Relaxed structures: Rb2IrF6

One point defect at a time was put into Rb2IrF6: F vacancy; F interstitial; Ir interstitial. The perfect cell has 27 atoms. Its lattice was held, and the atoms relaxed.

Rb2IrF6 (P-3m1), spin-polarized, relaxed in PBE:
{"group": "P-3m1", "cell": {"a": 6.086, "c": 4.971}, "sites": [["F", "6i", 0.1559, 0.3119, 0.2826], ["Ir", "1b", 0, 0, 0.5], ["Rb", "2d", "1/3", "2/3", 0.7889]]}

A neutral F vacancy in Rb2IrF6 (P-3m1), 27-atom cell, spin-polarized, relaxed in PBE:
26
Lattice="6.0862 0 4.9711 -3.0431 5.2708 4.9711 -3.0431 -5.2708 4.9711" pbc="T T T"
Ir 0.014 -0.038 2.474
F -1.397 1.104 3.226
F 1.358 1.158 3.255
F -0.017 -1.718 3.448
Rb 0.164 -3.527 6.03
Rb -3.065 1.694 6.043
Rb 2.911 1.804 5.952
F -0.05 1.563 6.23
F -1.446 -0.93 6.311
F 1.419 -0.856 6.264
F 4.658 -0.986 6.466
F -1.529 4.298 6.54
Ir -0.016 -0.044 7.371
F 1.416 0.831 8.43
F 0.036 -1.646 8.515
F -1.435 0.786 8.479
F 1.624 -4.41 8.697
F 3.02 3.641 8.723
Rb 3.03 -1.663 8.752
F -4.707 0.858 8.767
Rb 0.051 3.444 8.895
Rb -3.078 -1.627 9.046
F 1.44 -0.87 11.521
F -1.394 -0.846 11.463
F 0.029 1.612 11.46
Ir 0.006 -0.005 12.591

A neutral F interstitial in Rb2IrF6 (P-3m1), 27-atom cell, spin-polarized, relaxed in PBE:
28
Lattice="6.0862 0 4.9711 -3.0431 5.2708 4.9711 -3.0431 -5.2708 4.9711" pbc="T T T"
Ir -0.015 0.003 2.499
F 0.006 -1.692 3.505
F -1.408 0.784 3.635
F 1.412 0.813 3.59
Rb -3.203 1.796 5.899
Rb 0.076 -3.548 6.036
Rb 3.074 1.872 5.976
F -1.149 -0.873 6.237
F 1.196 -0.811 6.266
F 4.643 -0.787 6.38
F -1.647 4.492 6.357
F -3.071 -3.576 6.459
F -0.011 1.759 6.56
Ir -0.016 0.025 7.549
F -1.888 0.428 7.988
F 1.826 0.467 8.083
F -0.01 -1.711 8.53
F 3.01 3.544 8.541
F 1.614 -4.483 8.707
F -4.692 0.741 8.763
Rb -0.045 3.699 8.886
Rb -3.116 -1.883 9.026
Rb 3.139 -1.826 9.04
F -0.069 0.946 9.251
F -1.406 -0.716 11.421
F 1.427 -0.747 11.455
F 0.026 1.776 11.678
Ir 0.002 0.018 12.575

A neutral Ir interstitial in Rb2IrF6 (P-3m1), 27-atom cell, spin-polarized, relaxed in PBE:
28
Lattice="6.0862 0 4.9711 -3.0431 5.2708 4.9711 -3.0431 -5.2708 4.9711" pbc="T T T"
Ir 0.025 0.074 2.558
F 0.146 -1.621 3.575
F -1.531 0.768 3.593
F 1.274 0.846 3.837
Rb -0.158 -3.33 5.963
Rb 2.849 1.464 6.124
F -1.279 -0.551 6.242
Rb -2.343 2.044 6.244
F 4.837 -0.767 6.294
F -1.495 4.682 6.432
F -3.04 -3.532 6.522
F 1.418 -0.928 6.92
F 0.247 1.611 7.151
F -4.475 0.86 7.667
Ir -0.158 -0.187 7.881
F -0.669 -2.008 8.399
F 1.992 -4.588 8.503
Rb 3.527 -2.106 8.522
F -1.775 0.642 8.649
Rb -3.339 -1.653 8.79
Rb 0.112 3.87 8.867
F 1.711 1.8 9.476
Ir 1.24 -0.039 9.812
F 1.398 -1.924 10.11
F -1.782 -0.554 11.154
F -0.499 2.03 11.162
Ir -0.084 0.201 11.785
F 0.232 -1.553 12.603
